Relaxed structures: ZrTi4N5

Films of ZrTi4N5 with (001) faces were cut to different thicknesses. Each has the bulk's composition, and bare surfaces. The in-plane lattice was held at the bulk's, and all atoms relaxed.

ZrTi4N5 (I4/m), relaxed in PBE (VASP):
{"group": "I4/m", "cell": {"a": 6.841, "c": 4.347}, "sites": [["N", "2b", 0, 0, 0.5], ["N", "8h", 0.1026, 0.6924, 0], ["Ti", "8h", 0.0977, 0.6966, 0.5], ["Zr", "2a", 0, 0, 0]]}

The (001) surface of ZrTi4N5 (I4/m), 4.3 Å film, relaxed in PBE (VASP):
20
Lattice="6.8407 0 0 0 6.8407 0 0 0 15.1721" pbc="T T F"
Zr 3.42 3.42 6.449
N 0 0 6.547
N 4.125 1.308 6.454
N 1.308 2.716 6.454
N 5.532 4.125 6.454
N 2.716 5.532 6.454
Ti 2.041 0.654 6.643
Ti 6.187 2.041 6.643
Ti 0.654 4.799 6.643
Ti 4.799 6.187 6.643
Ti 4.074 1.379 8.529
Ti 1.379 2.767 8.529
Ti 5.462 4.074 8.529
Ti 2.767 5.462 8.529
N 3.42 3.42 8.625
Zr 0 0 8.723
N 2.112 0.705 8.718
N 6.136 2.112 8.718
N 0.705 4.729 8.718
N 4.729 6.136 8.718

The (001) surface of ZrTi4N5 (I4/m), 6.5 Å film, relaxed in PBE (VASP):
30
Lattice="6.8407 0 0 0 6.8407 0 0 0 17.3443" pbc="T T F"
N 0 0 6.398
N 4.115 1.312 6.451
N 1.312 2.725 6.451
Zr 3.42 3.42 6.542
N 5.529 4.115 6.451
N 2.725 5.529 6.451
Ti 2.05 0.638 6.666
Ti 6.203 2.05 6.666
Ti 0.638 4.791 6.666
Ti 4.791 6.203 6.666
Zr 0 0 8.672
N 2.107 0.701 8.672
Ti 4.102 1.363 8.672
N 6.14 2.107 8.672
Ti 1.363 2.739 8.672
N 3.42 3.42 8.672
Ti 5.478 4.102 8.672
N 0.701 4.734 8.672
Ti 2.739 5.478 8.672
N 4.734 6.14 8.672
Ti 2.05 0.638 10.679
Ti 6.203 2.05 10.679
Ti 0.638 4.791 10.679
Ti 4.791 6.203 10.679
Zr 3.42 3.42 10.803
N 0 0 10.946
N 4.115 1.312 10.894
N 1.312 2.725 10.894
N 5.529 4.115 10.894
N 2.725 5.529 10.894

The (001) surface of ZrTi4N5 (I4/m), 8.7 Å film, relaxed in PBE (VASP):
40
Lattice="6.8407 0 0 0 6.8407 0 0 0 19.5164" pbc="T T F"
N 0 0 6.445
N 4.118 1.311 6.484
N 1.311 2.723 6.484
Zr 3.42 3.42 6.503
N 5.53 4.118 6.484
N 2.723 5.53 6.484
Ti 2.041 0.638 6.679
Ti 6.203 2.041 6.679
Ti 0.638 4.8 6.679
Ti 4.8 6.203 6.679
N 3.42 3.42 8.561
Zr 0 0 8.732
N 2.106 0.708 8.656
Ti 4.097 1.35 8.734
N 6.133 2.106 8.656
Ti 1.35 2.744 8.734
Ti 5.49 4.097 8.734
N 0.708 4.734 8.656
Ti 2.744 5.49 8.734
N 4.734 6.133 8.656
Ti 2.07 0.677 10.782
Ti 6.164 2.07 10.782
Zr 3.42 3.42 10.784
Ti 0.677 4.771 10.782
Ti 4.771 6.164 10.782
N 4.128 1.314 10.86
N 1.314 2.713 10.86
N 5.527 4.128 10.86
N 2.713 5.527 10.86
N 0 0 10.955
Ti 4.058 1.38 12.837
Ti 1.38 2.783 12.837
Ti 5.461 4.058 12.837
Ti 2.783 5.461 12.837
Zr 0 0 13.013
N 2.109 0.697 13.032
N 6.143 2.109 13.032
N 0.697 4.732 13.032
N 4.732 6.143 13.032
N 3.42 3.42 13.072
